Relaxed structures: CoNi2Te2

Films of CoNi2Te2 with (010) faces were cut to different thicknesses. Each has the bulk's composition, and bare surfaces. Indices refer to the conventional cell of the ordered crystal (Ibam). The in-plane lattice was held at the bulk's, and all atoms relaxed.

CoNi2Te2 (Ibam), relaxed in PBEsol:
{"group": "Ibam", "cell": {"a": 5.932, "b": 10.356, "c": 5.108}, "sites": [["Co", "4a", 0, 0, 0.25], ["Ni", "8j", 0.1484, 0.3971, 0.5], ["Te", "8j", 0.2396, 0.1469, 0.5]]}

The (010) surface of CoNi2Te2 (Ibam), 5.2 Å film, relaxed in r2SCAN:
10
Lattice="5.1787 0 0 0 5.9897 0 0 0 16.0428" pbc="T T F"
Te 2.589 1.536 6.416
Te 0 4.454 6.416
Ni 0 0.896 7.136
Ni 2.589 5.094 7.136
Co 1.295 2.995 8.021
Co 3.884 2.995 8.021
Ni 2.589 0.896 8.907
Ni 0 5.094 8.907
Te 0 1.536 9.627
Te 2.589 4.454 9.627

The (010) surface of CoNi2Te2 (Ibam), 5.2 Å film, relaxed in PBEsol:
10
Lattice="5.1079 0 0 0 5.9325 0 0 0 16.0428" pbc="T T F"
Te 2.554 1.528 6.404
Te 0 4.405 6.404
Ni 0 0.888 7.148
Ni 2.554 5.044 7.148
Co 1.277 2.966 8.021
Co 3.831 2.966 8.021
Ni 2.554 0.888 8.895
Ni 0 5.044 8.895
Te 0 1.528 9.639
Te 2.554 4.405 9.639

The (010) surface of CoNi2Te2 (Ibam), 10.4 Å film, relaxed in r2SCAN:
20
Lattice="5.1787 0 0 0 5.9897 0 0 0 21.2213" pbc="T T F"
Te 2.589 1.544 6.411
Te 0 4.446 6.411
Ni 0 0.812 7.123
Ni 2.589 5.177 7.123
Co 1.295 2.995 7.984
Co 3.884 2.995 7.984
Ni 2.589 0.929 9.08
Ni 0 5.061 9.08
Te 0 1.562 9.535
Te 2.589 4.428 9.535
Te 2.589 1.433 11.686
Te 0 4.557 11.686
Ni 0 2.066 12.142
Ni 2.589 3.924 12.142
Co 1.295 0 13.238
Co 3.884 0 13.238
Ni 2.589 2.182 14.099
Ni 0 3.807 14.099
Te 0 1.451 14.81
Te 2.589 4.539 14.81

The (010) surface of CoNi2Te2 (Ibam), 10.4 Å film, relaxed in PBEsol:
20
Lattice="5.1079 0 0 0 5.9325 0 0 0 21.2213" pbc="T T F"
Te 2.554 1.529 6.418
Te 0 4.403 6.418
Ni 0 0.813 7.159
Ni 2.554 5.119 7.159
Co 1.277 2.966 7.999
Co 3.831 2.966 7.999
Ni 2.554 0.908 9.067
Ni 0 5.024 9.067
Te 0 1.565 9.573
Te 2.554 4.368 9.573
Te 2.554 1.401 11.648
Te 0 4.531 11.648
Ni 0 2.058 12.154
Ni 2.554 3.875 12.154
Co 1.277 0 13.222
Co 3.831 0 13.222
Ni 2.554 2.153 14.062
Ni 0 3.779 14.062
Te 0 1.437 14.803
Te 2.554 4.496 14.803

The (010) surface of CoNi2Te2 (Ibam), 15.5 Å film, relaxed in r2SCAN:
30
Lattice="5.1787 0 0 0 5.9897 0 0 0 26.3997" pbc="T T F"
Te 2.589 1.534 6.397
Te 0 4.456 6.397
Ni 0 0.818 7.099
Ni 2.589 5.172 7.099
Co 1.295 2.995 7.955
Co 3.884 2.995 7.955
Ni 2.589 0.935 9.072
Ni 0 5.055 9.072
Te 0 1.562 9.505
Te 2.589 4.427 9.505
Te 2.589 1.454 11.699
Te 0 4.536 11.699
Ni 0 2.088 12.1
Ni 2.589 3.902 12.1
Co 1.295 0 13.2
Co 3.884 0 13.2
Ni 2.589 2.088 14.3
Ni 0 3.902 14.3
Te 0 1.454 14.701
Te 2.589 4.536 14.701
Te 2.589 1.562 16.894
Te 0 4.427 16.894
Ni 0 0.935 17.328
Ni 2.589 5.055 17.328
Co 1.295 2.995 18.445
Co 3.884 2.995 18.445
Ni 2.589 0.818 19.3
Ni 0 5.172 19.3
Te 0 1.534 20.003
Te 2.589 4.456 20.003

The (010) surface of CoNi2Te2 (Ibam), 15.5 Å film, relaxed in PBEsol:
30
Lattice="5.1079 0 0 0 5.9325 0 0 0 26.3997" pbc="T T F"
Te 2.554 1.523 6.422
Te 0 4.41 6.422
Ni 0 0.813 7.16
Ni 2.554 5.119 7.16
Co 1.277 2.966 7.991
Co 3.831 2.966 7.991
Ni 2.554 0.912 9.082
Ni 0 5.02 9.082
Te 0 1.568 9.566
Te 2.554 4.365 9.566
Te 2.554 1.417 11.673
Te 0 4.515 11.673
Ni 0 2.093 12.143
Ni 2.554 3.84 12.143
Co 1.277 0 13.2
Co 3.831 0 13.2
Ni 2.554 2.093 14.257
Ni 0 3.84 14.257
Te 0 1.417 14.727
Te 2.554 4.515 14.727
Te 2.554 1.568 16.833
Te 0 4.365 16.833
Ni 0 0.912 17.318
Ni 2.554 5.02 17.318
Co 1.277 2.966 18.409
Co 3.831 2.966 18.409
Ni 2.554 0.813 19.24
Ni 0 5.119 19.24
Te 0 1.523 19.977
Te 2.554 4.41 19.977

The (010) surface of CoNi2Te2 (Ibam), 20.7 Å film, relaxed in r2SCAN:
40
Lattice="5.1787 0 0 0 5.9897 0 0 0 31.5781" pbc="T T F"
Te 2.589 1.541 6.367
Te 0 4.449 6.367
Ni 0 0.811 7.078
Ni 2.589 5.179 7.078
Co 1.295 2.995 7.933
Co 3.884 2.995 7.933
Ni 2.589 0.93 9.046
Ni 0 5.06 9.046
Te 0 1.563 9.487
Te 2.589 4.427 9.487
Te 2.589 1.456 11.673
Te 0 4.534 11.673
Ni 0 2.086 12.071
Ni 2.589 3.904 12.071
Co 1.295 0 13.166
Co 3.884 0 13.166
Ni 2.589 2.078 14.289
Ni 0 3.912 14.289
Te 0 1.458 14.667
Te 2.589 4.532 14.667
Te 2.589 1.537 16.911
Te 0 4.453 16.911
Ni 0 0.917 17.289
Ni 2.589 5.073 17.289
Co 1.295 2.995 18.412
Co 3.884 2.995 18.412
Ni 2.589 0.909 19.507
Ni 0 5.081 19.507
Te 0 1.539 19.905
Te 2.589 4.451 19.905
Te 2.589 1.432 22.091
Te 0 4.558 22.091
Ni 0 2.065 22.532
Ni 2.589 3.925 22.532
Co 1.295 0 23.645
Co 3.884 0 23.645
Ni 2.589 2.184 24.5
Ni 0 3.806 24.5
Te 0 1.454 25.211
Te 2.589 4.536 25.211

The (010) surface of CoNi2Te2 (Ibam), 20.7 Å film, relaxed in PBEsol:
40
Lattice="5.1079 0 0 0 5.9325 0 0 0 31.5781" pbc="T T F"
Te 2.554 1.528 6.409
Te 0 4.405 6.409
Ni 0 0.808 7.154
Ni 2.554 5.124 7.154
Co 1.277 2.966 7.985
Co 3.831 2.966 7.985
Ni 2.554 0.91 9.073
Ni 0 5.023 9.073
Te 0 1.568 9.562
Te 2.554 4.364 9.562
Te 2.554 1.419 11.666
Te 0 4.513 11.666
Ni 0 2.093 12.141
Ni 2.554 3.839 12.141
Co 1.277 0 13.187
Co 3.831 0 13.187
Ni 2.554 2.086 14.265
Ni 0 3.847 14.265
Te 0 1.418 14.716
Te 2.554 4.514 14.716
Te 2.554 1.548 16.862
Te 0 4.385 16.862
Ni 0 0.881 17.313
Ni 2.554 5.052 17.313
Co 1.277 2.966 18.391
Co 3.831 2.966 18.391
Ni 2.554 0.873 19.437
Ni 0 5.059 19.437
Te 0 1.547 19.912
Te 2.554 4.386 19.912
Te 2.554 1.398 22.016
Te 0 4.535 22.016
Ni 0 2.056 22.505
Ni 2.554 3.876 22.505
Co 1.277 0 23.594
Co 3.831 0 23.594
Ni 2.554 2.158 24.424
Ni 0 3.775 24.424
Te 0 1.439 25.169
Te 2.554 4.494 25.169
